Trigonal Pb5Se4Te from first principles

This crystal was derived from Zn5Se4Te (R3m) by replacing Zn by Cd, then replacing Cd by Pb.

How was it computed?
Our DFT code relaxed the cell in r2SCAN, with our DFT code's soft PAW datasets, plane waves to 500 eV, Gaussian smearing of 0.02 eV. A copy was also relaxed with the hybrid HSE06 (our DFT code) and PBEsol (our DFT code).

Computing times, on virtual CPUs of a shared AMD EPYC server
Method | k-points | One run
r2SCAN (our DFT code) | 6×6×6 | 1.9 min on 1 CPU
PBEsol (our DFT code) | 6×6×6 | 66 s on 1 CPU
r2SCAN+SOC (our DFT code) | 6×6×6 | 2 min on 4 CPUs
r2SCAN-L (VASP) | 6×6×6 | not given
HSE06 (our DFT code) | 4×4×4 | 89 s on 4 CPUs
Hartree-Fock (our DFT code) | 4×4×4 | 2.9 min on 6 CPUs
One run is the wall time to compute the 10-atom cell from scratch, at fixed geometry with those k-points, plus any analysis of its bands, orbitals and charges, which differs between methods. Semilocal runs correct the energies, forces and stresses of HSE06 (our DFT code) and Hartree-Fock (our DFT code) for a coarse k-mesh, and a single run's time leaves them out.

The cell's proportions changed by 58% as it relaxed. A machine-learned potential finds that this structure, once disturbed, distorts and gains at least 44 meV per atom. Spin-orbit coupling is left out of the properties listed below, though the crystal holds Pb and Te. The HSE06 k-mesh is coarse, which can put its gap about 0.1 eV off.

Where are the atoms?
Trigonal, R3m (No. 160, hexagonal axes), with a = 5.284 Å, c = 41.800 Å
Pb 3a (0, 0, 0.9889), 3a (0, 0, 0.1859), 3a (0, 0, 0.3892), 3a (0, 0, 0.5842), 3a (0, 0, 0.7877)
Se 3a (0, 0, 0.0568), 3a (0, 0, 0.2532), 3a (0, 0, 0.4566), 3a (0, 0, 0.8550)
Te 3a (0, 0, 0.6569)

What does the calculation predict?
Band gap (eV): r2SCAN gives 1.24, HSE06 gives 1.48, PBEsol gives 0.81
Formation energy (eV/atom): r2SCAN gives −0.510, HSE06 gives −0.443, PBEsol gives −0.355
Volume per atom (Å³): r2SCAN gives 33.69, HSE06 gives 34.13, PBEsol gives 31.58
Harmonic-mean electron mass (m_e): r2SCAN gives 0.627, HSE06 gives 0.622, PBEsol gives 0.573

In r2SCAN the gap is indirect; the conduction edge is mainly Pb p. Hartree-Fock typically makes a semiconductor's gap 5.9 eV too wide. Hartree-Fock in our DFT code disagrees on the band gap, giving 6.24 eV.

What is known of its stability?
The polar vibrations of monochalcogenides of Ge, Sn or Pb are sensitive to the pseudopotential, the basis and, with a narrow gap or none, the k-mesh. Under one functional, two programs can differ on them by tens of cm⁻¹, and even on whether the cell is stable, so a difference between methods needn't come from the functional. At 0 K, r2SCAN finds no imaginary vibration at the zone centre, though PBEsol finds almost no stiffness against one strain.